CsSnI2Br (Amm2)

This crystal was derived from CsPbI2Br (Amm2; itself made from CsPbI3 by substitution) by replacing Pb by Sn.

Structure relaxed by r2SCAN in the program VASP. Also run on that structure: the hybrid HSE06@PBE (GPAW). Relaxed separately: PBEsol (VASP).

Computing times, on virtual CPUs of a shared Intel Xeon server
Method | k-points | One run
r2SCAN (VASP) | 4×3×3 | not given
r2SCAN (GPAW) | 4×3×3 | 7.8 min on 8 CPUs
PBEsol (VASP) | 4×3×3 | not given
LAK (VASP) | 4×3×3 | not given
HSE06@PBE (GPAW) | 3×2×2 | 1.7 min on 4 CPUs
One run is the wall time to compute the 10-atom cell from scratch, at fixed geometry with those k-points, plus any analysis of its bands, orbitals and charges, which differs between methods.

A machine-learned potential finds that this structure, once disturbed, distorts and gains at least 11 meV per atom. Spin-orbit coupling is left out of the properties listed below, though the crystal holds I. The formation energy's elemental references include the Br2 molecule and the I2 molecule.

Property | r2SCAN | HSE06@PBE | PBEsol
Band gap (eV) | 0.56 | 0.76 | 0.21
Formation energy (eV/atom) | −1.274 | n/a | −1.186
Volume per atom (Å³) | 46.10 | n/a | 44.02
Harmonic-mean electron mass (m_e) | 0.103 | n/a | n/a
Harmonic-mean hole mass (m_e) | 0.06 | n/a | n/a

In r2SCAN the gap is direct; the valence edge is mainly I p and Sn s; the conduction edge is mainly Sn p.

A sample of this composition has been made, with a cell that fits Pm-3m (Peedikakkandy et al., 2016).

At 0 K, the machine-learned potential PET-OMAD-S+D3(BJ) finds it unstable, with imaginary vibration at the zone centre (down to 25i cm⁻¹).

data_CsSnI2Br
_symmetry_space_group_name_H-M 'Amm2'
_symmetry_Int_Tables_number 38
_cell_length_a 6.055
_cell_length_b 12.49
_cell_length_c 12.192
_cell_angle_alpha 90
_cell_angle_beta 90
_cell_angle_gamma 90
loop_
_atom_site_label
_atom_site_fract_x
_atom_site_fract_y
_atom_site_fract_z
Br1 0.5 0 0.4726
Br2 0 0 0.2548
I1 0 0.2506 0.0005
I2 0.5 0 0.0225
I3 0 0 0.7513
Cs1 0.5 0.2325 0.2605
Sn1 0 0 0.9952
Sn2 0 0 0.4817